La2PtVO6 (P4/mmm)

La2PtVO6 was modelled from La2NiVO6 (P4/mmm; itself made from LaVO3 by substitution) by replacing Ni by Cu, then replacing Cu by Pt.

How was it computed?
We optimised the atoms and lattice with plane-wave PBEsol in VASP, keeping the symmetry. For comparison we relaxed it with the machine-learned potential MACE-MPA-0.

Computing times, on virtual CPUs of a shared server
Method | k-points | One run
PBEsol (VASP) | 8×8×4 | 3.2 min on 4 CPUs
MACE-MPA-0 | n/a | under 1 s on 1 CPU
One run is the wall time to compute the 10-atom cell from scratch, at fixed geometry with those k-points, plus any analysis of its bands, orbitals and charges, which differs between methods.

A machine-learned potential finds that this structure, once disturbed, distorts and gains at least 186 meV per atom. The density of states is a broadened average over interpolated bands, and can be 20% or more from the value at the Fermi level itself. PBEsol often misses the gap of magnetic compounds like this one. The spins were started parallel, and another order may lie lower.

What does the calculation predict?
Property | Method and value
Formation energy (eV/atom) | PBEsol gives −2.334
Spin moment per atom (μB) | PBEsol gives 0.19
Volume per atom (Å³) | PBEsol gives 12.36, MACE-MPA-0 gives 12.95
Density of states at E_F (states/eV per atom) | PBEsol gives 0.47

It has no band gap in PBEsol.

What is known of its stability?
At 0 K, MACE-MPA-0 finds it unstable, with imaginary vibration at the zone centre (down to 216i cm⁻¹).

Where are the atoms?
The crystal is tetragonal, P4/mmm (No. 123), with a = 3.994 Å, c = 7.748 Å. Its sites are O 2g (0, 0, 0.255), 2f (0, 1/2, 0), 2e (0, 1/2, 1/2); V 1b (0, 0, 1/2); Pt 1a (0, 0, 0); La 2h (1/2, 1/2, 0.250).